MnCoNi2B4 (Pm)

MnCoNi2B4 was derived from FeCoNi2B4 (Pm; itself made from FeB by substitution) by replacing Fe by Mn.

Method
Structure relaxed by PBE in the program VASP. Relaxed separately: the machine-learned potential SevenNet-l3i5.

Computing times, on virtual CPUs of a shared server
Method | k-points | One run
PBE (VASP) | 10×12×7 | 2.7 min on 12 CPUs
SevenNet-l3i5 | n/a | under 1 s on 1 CPU
One run is the wall time to compute the 8-atom cell from scratch, at fixed geometry with those k-points, plus any analysis of its bands, orbitals and charges, which differs between methods.

The density of states is a broadened average over interpolated bands, and can be 20% or more from the value at the Fermi level itself. The formation energy's elemental references include antiferromagnetic fcc Mn. The spins were started parallel, and another order may lie lower.

Structure
The crystal is monoclinic (Pm). Its primitive cell in POSCAR format:
MnCoNi2B4
1.0
3.9714 0 0.019
0 3.0089 0
0.0258 0 5.3576
B Mn Co Ni
4 1 1 2
Direct
0.8815 0.5 0.0403
0.1154 0 0.9753
0.3852 0 0.459
0.6226 0.5 0.5255
0.3744 0.5 0.1796
0.8791 0 0.3242
0.6209 0 0.8199
0.1208 0.5 0.6762

Properties
Property | PBE | SevenNet-l3i5
Formation energy (eV/atom) | −0.352 | −0.330
Spin moment per atom (μB) | 0.09 | n/a
Volume per atom (Å³) | 8.00 | 8.13
Bulk modulus (GPa) | n/a | 279
Density of states at E_F (states/eV per atom) | 0.42 | n/a

It has no band gap in PBE, and the states at the Fermi level are mainly Mn d, Ni d and Co d.

Stability
At 0 K, SevenNet-l3i5 finds no imaginary vibration in a supercell of 64 atoms.